Relaxed structures: MgCu2In

The outermost plane of Cu on both faces of a (110) film of MgCu2In was replaced by Zn, Ag or Au. The film has 20 atoms in its cell. They relaxed, at the in-plane lattice that an earlier step gave it.

A (110) film of MgCu2In, about 11 Å thick, relaxed in PBEsol:
20
Lattice="4.4325 0 0 0 6.2685 0 0 0 21.8653" pbc="T T F"
In 2.216 0 6.25
Mg 2.216 3.134 6.345
Cu 0 1.371 6.635
Cu 0 4.898 6.635
Cu 2.216 1.533 8.622
In 0 3.134 8.617
Cu 2.216 4.735 8.622
Mg 0 0 8.856
In 2.216 0 10.933
Cu 0 1.7 10.933
Mg 2.216 3.134 10.933
Cu 0 4.569 10.933
Mg 0 0 13.009
Cu 2.216 1.533 13.243
In 0 3.134 13.248
Cu 2.216 4.735 13.243
Cu 0 1.371 15.23
Cu 0 4.898 15.23
Mg 2.216 3.134 15.521
In 2.216 0 15.615

A (110) film of MgCu2In, about 11 Å thick, with Zn for the outermost Cu, relaxed in PBEsol:
20
Lattice="4.4325 0 0 0 6.2685 0 0 0 22.3607" pbc="T T F"
Zn 0 1.601 6.382
Zn 0 4.667 6.382
In 2.216 0 6.631
Mg 2.216 3.134 6.651
Mg 0 0 8.899
Cu 2.216 1.563 8.947
Cu 2.216 4.705 8.947
In 0 3.134 8.994
In 2.216 0 11.18
Cu 0 1.491 11.18
Mg 2.216 3.134 11.18
Cu 0 4.777 11.18
Cu 2.216 1.563 13.413
In 0 3.134 13.367
Cu 2.216 4.705 13.413
Mg 0 0 13.461
In 2.216 0 15.729
Mg 2.216 3.134 15.709
Zn 0 1.601 15.979
Zn 0 4.667 15.979

A (110) film of MgCu2In, about 11 Å thick, with Ag for the outermost Cu, relaxed in PBEsol:
20
Lattice="4.4325 0 0 0 6.2685 0 0 0 22.3607" pbc="T T F"
Mg 2.216 3.134 6.449
In 2.216 0 6.569
Ag 0 1.614 6.605
Ag 0 4.655 6.605
Mg 0 0 8.926
Cu 2.216 1.589 8.915
Cu 2.216 4.68 8.915
In 0 3.134 9.02
In 2.216 0 11.18
Cu 0 1.498 11.18
Mg 2.216 3.134 11.18
Cu 0 4.771 11.18
In 0 3.134 13.34
Mg 0 0 13.435
Cu 2.216 1.589 13.446
Cu 2.216 4.68 13.446
In 2.216 0 15.791
Ag 0 1.614 15.756
Ag 0 4.655 15.756
Mg 2.216 3.134 15.912

A (110) film of MgCu2In, about 11 Å thick, with Au for the outermost Cu, relaxed in PBEsol:
20
Lattice="4.4325 0 0 0 6.2685 0 0 0 22.3607" pbc="T T F"
Mg 2.216 3.134 6.331
In 2.216 0 6.49
Au 0 1.645 6.688
Au 0 4.623 6.688
Mg 0 0 8.898
Cu 2.216 1.603 8.869
Cu 2.216 4.666 8.869
In 0 3.134 9.089
In 2.216 0 11.18
Cu 0 1.446 11.18
Mg 2.216 3.134 11.18
Cu 0 4.823 11.18
In 0 3.134 13.272
Mg 0 0 13.462
Cu 2.216 1.603 13.491
Cu 2.216 4.666 13.491
Au 0 1.645 15.672
Au 0 4.623 15.672
In 2.216 0 15.87
Mg 2.216 3.134 16.03
